Crystal record: Na3LiO4 (Amm2)

This crystal was modelled from LiO (P42/mnm) by replacing 75% of the Li by Na in an ordered pattern.

Structure relaxed by HSE06 in the program VASP. Relaxed separately: r2SCAN (VASP), the machine-learned potential SevenNet-0 and r2SCAN+D4 (VASP).

Computing times, on virtual CPUs of a shared Intel Xeon server
Method | k-points | One run
HSE06 (VASP) | 4×3×3 | not given
r2SCAN (VASP) | 7×5×5 | not given
r2SCAN+D4 (VASP) | 7×5×5 | not given
rSCAN (Quantum ESPRESSO) | 7×5×5 | 2.6 min on 4 CPUs
HSE12s (VASP) | 4×3×3 | not given
HSE06+BSE (VASP) | 7×6×6 | not given
SevenNet-0 | n/a | under 1 s on 1 CPU
One run is the wall time to compute the 8-atom cell from scratch, at fixed geometry with those k-points, plus any analysis of its bands, orbitals and charges, which differs between methods. Semilocal runs correct the energies, forces and stresses of HSE06 (VASP) and HSE12s (VASP) for a coarse k-mesh, and a single run's time leaves them out. The time of a method with +BSE in its name includes its semilocal bands and screening, but not the run whose gap it borrows.

The HSE06 k-mesh is coarse, which can put its gap about 0.05 eV off.

The crystal is orthorhombic, Amm2 (No. 38), with a = 3.960 Å, b = 7.865 Å, c = 7.166 Å. Its sites are Na 4d (0, 0.276, 0.494), 2b (1/2, 0, 0.277); Li 2b (1/2, 0, 0.736); O 2a (0, 0, 0.416), 2a (0, 0, 0.626), 4e (1/2, 0.405, 0.479). Na has 4 O at 2.22 to 2.37 Å; Li has 4 O at 1.90 to 2.13 Å.

At 0 K, PBEsol in the program VASP finds it unstable against strain.

Band gap (eV): HSE06 gives 4.24, r2SCAN gives 3.12, r2SCAN+D4 gives 3.13
Formation energy (eV/atom): HSE06 gives −1.109, r2SCAN gives −1.226, SevenNet-0 gives −1.096, r2SCAN+D4 gives −1.248
Volume per atom (Å³): HSE06 gives 13.95, r2SCAN gives 13.27, SevenNet-0 gives 14.09, r2SCAN+D4 gives 13.11
Harmonic-mean electron mass (m_e): r2SCAN gives 1.144
Highest TO phonon at Γ (cm⁻¹): SevenNet-0 gives 878

In HSE06 the gap is nearly direct. Excitons were added by the Bethe-Salpeter equation (HSE06+BSE, in VASP), on r2SCAN bands moved rigidly to the gap of HSE06. In tests, such excitons' binding energies lay 10 to 90% above those of published calculations. The ions are held still. In a polar crystal their screening weakens the real binding, at times severalfold if it is well under 1 eV. HSE06's gap is often 1 to 3 eV too narrow in a wide-gap crystal, and about 1 eV in a thin film, which puts the excitons too low by as much, and an index up to 15% too high. In HSE06+BSE, the lowest direct exciton's binding energy is 3.63 eV and the lowest bright exciton's energy is 3.08 eV. The binding energy counts from the smallest direct gap, and that exciton is dark or weak.